Crystal record: Ti2Pt2Pd (P4/mbm)

The starting structure is a calculated one from the Alexandria database (agm003023529).

Method
Our DFT code relaxed the cell in r2SCAN, with our DFT code's soft PAW datasets, plane waves to 500 eV, Gaussian smearing of 0.1 eV. That geometry also served for the hybrid HSE06 (our DFT code). A copy was also relaxed with PBEsol (our DFT code).

Computing times, on virtual CPUs of a shared AMD EPYC server
Method | k-points | One run
r2SCAN (our DFT code) | 5×5×11 | 41 s on 1 CPU
r2SCAN (VASP) | 5×5×11 | not given
PBEsol (our DFT code) | 5×5×11 | 37 s on 1 CPU
r2SCAN+SOC (our DFT code) | 5×5×11 | 1.7 min on 4 CPUs
rMS-RPBEl (VASP) | 5×5×11 | not given
HSE06 (our DFT code) | 5×5×10 | 93 s on 8 CPUs
HISS+SOC (our DFT code) | 5×5×10 | 3.6 min on 16 CPUs
One run is the wall time to compute the 10-atom cell from scratch, at fixed geometry with those k-points, plus any analysis of its bands, orbitals and charges, which differs between methods.

HSE06 tends to make a metal's bands too wide and its moments too large, so a GGA is often nearer to measurement. The density of states is a broadened average over interpolated bands, and can be 20% or more from the value at the Fermi level itself.

Structure
The crystal is tetragonal (P4/mbm). Its primitive cell in JSON:
{"lattice_angstrom": [[7.3507, 0.0, 0.0], [0.0, 7.3507, 0.0], [0.0, 0.0, 2.9572]], "species": ["Ti", "Ti", "Ti", "Ti", "Pd", "Pd", "Pt", "Pt", "Pt", "Pt"], "fractional": [[0.1669, 0.6669, 0.0], [0.8331, 0.3331, 0.0], [0.3331, 0.1669, 0.0], [0.6669, 0.8331, 0.0], [0.0, 0.0, 0.5], [0.5, 0.5, 0.5], [0.3661, 0.8661, 0.5], [0.6339, 0.1339, 0.5], [0.1339, 0.3661, 0.5], [0.8661, 0.6339, 0.5]]}

Properties
Property | r2SCAN | HSE06 | PBEsol
Formation energy (eV/atom) | −0.858 | n/a | −0.789
Volume per atom (Å³) | 15.98 | n/a | 15.65
Bulk modulus (GPa) | n/a | n/a | 199
Density of states at E_F (states/eV per atom) | 0.58 | 0.24 | 0.69
Highest phonon at Γ (cm⁻¹) | n/a | n/a | 329

It has no band gap in r2SCAN. It has none in HSE06 or HISS+SOC either. The force field EAM disagrees on the bulk modulus, giving 136 GPa.

Stability
At 0 K, PBEsol finds no imaginary vibration at the zone centre.